Relaxed structures: La2Pd6In

Films of La2Pd6In with (10-11) faces were cut to different thicknesses. Each has the bulk's composition, and bare surfaces. Indices refer to the conventional cell of the ordered crystal (P-3m1). The in-plane lattice was held at the bulk's, and all atoms relaxed.

La2Pd6In (P-3m1), relaxed in r2SCAN:
{"group": "P-3m1", "cell": {"a": 5.791, "c": 6.224}, "sites": [["In", "1a", 0, 0, 0], ["La", "2d", "1/3", "2/3", 0.2088], ["Pd", "6i", 0.1733, 0.3466, 0.6773]]}

The (10-11) surface of La2Pd6In (P-3m1), 3.9 Å film, relaxed in r2SCAN:
9
Lattice="5.7907 0 0 -2.8954 7.9928 0 0 0 16.5488" pbc="T T F"
La 0 6.628 6.788
Pd 2.895 6.623 7.137
Pd 1.379 1.031 7.543
Pd 4.412 1.031 7.543
In 2.895 3.132 8.274
Pd -1.379 5.233 9.006
Pd 1.379 5.233 9.006
Pd 0 7.633 9.412
La 2.895 7.628 9.761

The (10-11) surface of La2Pd6In (P-3m1), 3.9 Å film, relaxed in PBEsol:
9
Lattice="5.7259 0 0 -2.863 7.921 0 0 0 16.5488" pbc="T T F"
La 0 6.547 6.798
Pd 2.863 6.555 7.146
Pd 1.37 1.004 7.538
Pd 4.356 1.004 7.538
In 2.863 3.104 8.274
Pd -1.37 5.203 9.011
Pd 1.37 5.203 9.011
Pd 0 7.573 9.403
La 2.863 7.581 9.751

The (10-11) surface of La2Pd6In (P-3m1), 7.7 Å film, relaxed in r2SCAN:
18
Lattice="5.7907 0 0 -2.8954 7.9928 0 0 0 20.4159" pbc="T T F"
La 0 7.348 6.915
Pd 2.895 7.183 7.376
In 2.895 2.834 7.668
Pd -1.397 4.993 8.029
Pd 1.397 4.993 8.029
Pd 1.444 0.931 8.849
Pd 4.347 0.931 8.849
Pd 0 6.644 9.863
La 0 3.21 10.134
La 2.895 6.185 10.282
Pd 2.895 2.751 10.553
Pd 1.444 0.471 11.567
Pd 4.347 0.471 11.567
Pd -1.499 4.402 12.386
Pd 1.499 4.402 12.386
In 0 6.561 12.748
Pd 0 2.212 13.04
La 2.895 2.047 13.501

The (10-11) surface of La2Pd6In (P-3m1), 7.7 Å film, relaxed in PBEsol:
18
Lattice="5.7259 0 0 -2.863 7.921 0 0 0 20.4159" pbc="T T F"
La 0 7.21 6.955
Pd 2.863 7.067 7.399
In 2.863 2.757 7.652
Pd -1.39 4.904 8.095
Pd 1.39 4.904 8.095
Pd 1.43 0.877 8.857
Pd 4.296 0.877 8.857
Pd 0 6.568 9.9
La 0 3.15 10.124
La 2.863 6.161 10.292
Pd 2.863 2.743 10.516
Pd 1.43 0.512 11.559
Pd 4.296 0.512 11.559
Pd -1.473 4.407 12.321
Pd 1.473 4.407 12.321
In 0 6.553 12.764
Pd 0 2.244 13.017
La 2.863 2.1 13.46

The (10-11) surface of La2Pd6In (P-3m1), 11.6 Å film, relaxed in r2SCAN:
27
Lattice="5.7907 0 0 -2.8954 7.9928 0 0 0 24.283" pbc="T T F"
La 0 7.45 6.812
Pd 2.895 7.242 7.336
In 2.895 2.897 7.773
Pd -1.372 5.026 7.915
Pd 1.372 5.026 7.915
Pd 1.42 0.995 8.848
Pd 4.371 0.995 8.848
Pd 0 6.753 9.599
La 2.895 6.083 10.144
La 0 3.129 10.278
Pd 2.895 2.687 10.692
Pd 1.393 0.424 11.593
Pd 4.398 0.424 11.593
In 0 6.263 12.141
Pd 1.503 4.11 12.69
Pd 4.288 4.11 12.69
Pd 0 1.847 13.591
La 2.895 1.405 14.005
La 2.895 6.444 14.139
Pd 0 5.774 14.684
Pd 1.475 3.539 15.435
Pd 4.316 3.539 15.435
Pd -1.372 7.5 16.368
Pd 1.372 7.5 16.368
In 0 1.637 16.51
Pd 2.895 5.284 16.947
La 0 5.077 17.471

The (10-11) surface of La2Pd6In (P-3m1), 11.6 Å film, relaxed in PBEsol:
27
Lattice="5.7259 0 0 -2.863 7.921 0 0 0 24.283" pbc="T T F"
La 0 7.358 6.861
Pd 2.863 7.159 7.39
In 2.863 2.853 7.778
Pd -1.362 4.97 7.985
Pd 1.362 4.97 7.985
Pd 1.399 0.981 8.876
Pd 4.327 0.981 8.876
Pd 0 6.707 9.621
La 2.863 6.033 10.187
La 0 3.109 10.295
Pd 2.863 2.669 10.689
Pd 1.38 0.441 11.593
Pd 4.346 0.441 11.593
In 0 6.207 12.141
Pd 1.483 4.052 12.69
Pd 4.243 4.052 12.69
Pd 0 1.824 13.594
La 2.863 1.384 13.988
La 2.863 6.381 14.096
Pd 0 5.707 14.662
Pd 1.464 3.512 15.407
Pd 4.262 3.512 15.407
Pd -1.362 7.444 16.298
Pd 1.362 7.444 16.298
In 0 1.64 16.505
Pd 2.863 5.255 16.893
La 0 5.056 17.422

The (10-11) surface of La2Pd6In (P-3m1), 15.5 Å film, relaxed in r2SCAN:
36
Lattice="5.7907 0 0 -2.8954 7.9928 0 0 0 28.15" pbc="T T F"
La 0 7.434 6.809
Pd 2.895 7.229 7.331
In 2.895 2.896 7.724
Pd -1.374 5.024 7.904
Pd 1.374 5.024 7.904
Pd 1.431 0.987 8.812
Pd 4.359 0.987 8.812
Pd 0 6.712 9.644
La 0 3.17 10.198
La 2.895 6.071 10.16
Pd 2.895 2.707 10.657
Pd 1.392 0.404 11.513
Pd 4.399 0.404 11.513
In 0 6.316 12.257
Pd -1.504 4.15 12.659
Pd 1.504 4.15 12.659
Pd 0 1.93 13.342
La 2.895 1.472 13.813
La 2.895 6.194 14.337
Pd 0 5.736 14.808
Pd 1.504 3.516 15.491
Pd 4.287 3.516 15.491
In 0 1.349 15.893
Pd -1.392 7.261 16.637
Pd 1.392 7.261 16.637
Pd 2.895 4.958 17.493
La 2.895 1.595 17.99
La 0 4.495 17.952
Pd 0 0.953 18.506
Pd -1.431 6.678 19.338
Pd 1.431 6.678 19.338
Pd 1.374 2.641 20.246
Pd 4.416 2.641 20.246
In 2.895 4.77 20.426
Pd 2.895 0.436 20.819
La 0 0.232 21.341

The (10-11) surface of La2Pd6In (P-3m1), 15.5 Å film, relaxed in PBEsol:
36
Lattice="5.7259 0 0 -2.863 7.921 0 0 0 28.15" pbc="T T F"
La 0 7.345 6.875
Pd 2.863 7.151 7.397
In 2.863 2.855 7.751
Pd -1.364 4.972 7.991
Pd 1.364 4.972 7.991
Pd 1.411 0.976 8.856
Pd 4.315 0.976 8.856
Pd 0 6.671 9.682
La 0 3.152 10.243
La 2.863 6.029 10.218
Pd 2.863 2.696 10.677
Pd 1.38 0.43 11.53
Pd 4.346 0.43 11.53
In 0 6.275 12.276
Pd -1.487 4.113 12.679
Pd 1.487 4.113 12.679
Pd 0 1.925 13.349
La 2.863 1.457 13.823
La 2.863 6.14 14.327
Pd 0 5.672 14.801
Pd 1.487 3.483 15.471
Pd 4.239 3.483 15.471
In 0 1.322 15.874
Pd -1.38 7.167 16.62
Pd 1.38 7.167 16.62
Pd 2.863 4.9 17.473
La 2.863 1.568 17.932
La 0 4.444 17.907
Pd 0 0.926 18.468
Pd -1.411 6.621 19.294
Pd 1.411 6.621 19.294
Pd 1.364 2.625 20.159
Pd 4.362 2.625 20.159
In 2.863 4.741 20.399
Pd 2.863 0.446 20.753
La 0 0.252 21.275
